Monoclinic IrPd2Ni5Si8 from first principles

The starting structure is that of NiSi (Pnma), with 1/8 of the Ni replaced by Ir and 1/4 of the Ni replaced by Pd in one ordered arrangement.

Structure relaxed by PBE in our DFT code. Relaxed separately: the machine-learned potential MACE-MPA-0.

Computing times, on virtual CPUs of a shared Intel Xeon (Granite Rapids) server
Method | k-points | One run
PBE (our DFT code) | 6×10×3 | 1.6 min on 4 CPUs
r2SCAN (VASP) | 6×10×3 | not given
MACE-MPA-0 | n/a | under 1 s on 1 CPU
One run is the wall time to compute the 16-atom cell from scratch, at fixed geometry with those k-points, plus any analysis of its bands, orbitals and charges, which differs between methods.

The density of states is a broadened average over interpolated bands, and can be 20% or more from the value at the Fermi level itself. The properties listed below are for a state with no moment on Ni. The k-mesh alone can make changes of about 3% in the density of states, so its trend here is hardly resolved.

Monoclinic, Pm (No. 6), with a = 5.324 Å, b = 3.402 Å, c = 11.727 Å, β = 90.3°
Si 1b (0.804, 1/2, 0.7105), 1a (0.192, 0, 0.7873), 1b (0.335, 1/2, 0.5337), 1a (0.673, 0, 0.9597), 1b (0.808, 1/2, 0.2208), 1a (0.186, 0, 0.2976), 1b (0.336, 1/2, 0.0408), 1a (0.674, 0, 0.4517)
Ni 1a (0.506, 0, 0.6527), 1b (0.493, 1/2, 0.8456), 1a (0.504, 0, 0.1586), 1b (0.487, 1/2, 0.3450), 1b (0.995, 1/2, 0.4028)
Pd 1a (0.005, 0, 0.5904), 1a (0.003, 0, 0.1019)
Ir 1b (0.998, 1/2, 0.9009)

Method | Formation energy (eV/atom) | Bulk modulus (GPa) | Density of states within 0.4 eV of E_F (states/eV per atom)
PBE | −0.520 | n/a | 0.31
MACE-MPA-0 | −0.527 | 161 | n/a

At 0 K, MACE-MPA-0 finds no imaginary vibration in a supercell of 64 atoms.